Computed properties of Ni4CuSn (C2/m)

The starting structure is a calculated one from the Alexandria database (agm005873138).

How was it computed?
VASP relaxed the cell in PBEsol, with PBE PAW potentials (Ni, Cu, Sn_d), a 500 eV cutoff, Gaussian smearing of 0.1 eV. A copy was also relaxed with the machine-learned potential SevenNet-0.

Computing times, on virtual CPUs of a shared Intel Xeon server
Method | k-points | One run
PBEsol (VASP) | 12×12×8 | 1.8 min on 4 CPUs
r2SCAN (VASP) | 12×12×8 | 5.4 min on 6 CPUs
v2-sregTM (VASP) | 12×12×8 | 5.5 min on 6 CPUs
SevenNet-0 | n/a | under 1 s on 1 CPU
One run is the wall time to compute the 6-atom cell from scratch, at fixed geometry with those k-points, plus any analysis of its bands, orbitals and charges, which differs between methods.

The properties listed below are for a state with no moment on Ni. The density of states is a broadened average over interpolated bands, and can be 20% or more from the value at the Fermi level itself.

Where are the atoms?
{"space_group": "C2/m (No. 12)", "abc_angstrom": [8.072, 3.587, 5.215], "angles": [90, 108.37, 90], "sites": [["Ni", "4i", 0.327, 0, 0.1529], ["Ni", "4i", 0.6651, 0, 0.3191], ["Cu", "2a", 0, 0, 0], ["Sn", "2c", 0, 0, 0.5]]}

What does the calculation predict?
Property | Method and value
Formation energy (eV/atom) | PBEsol gives −0.098, SevenNet-0 gives −0.093
Volume per atom (Å³) | PBEsol gives 11.94, SevenNet-0 gives 12.38
Bulk modulus (GPa) | SevenNet-0 gives 173
Density of states at E_F (states/eV per atom) | PBEsol gives 0.82

It has no band gap in PBEsol, and the states at the Fermi level are mainly Ni d.

What is known of its stability?
At 0 K, SevenNet-0 finds no imaginary vibration in a supercell of 48 atoms.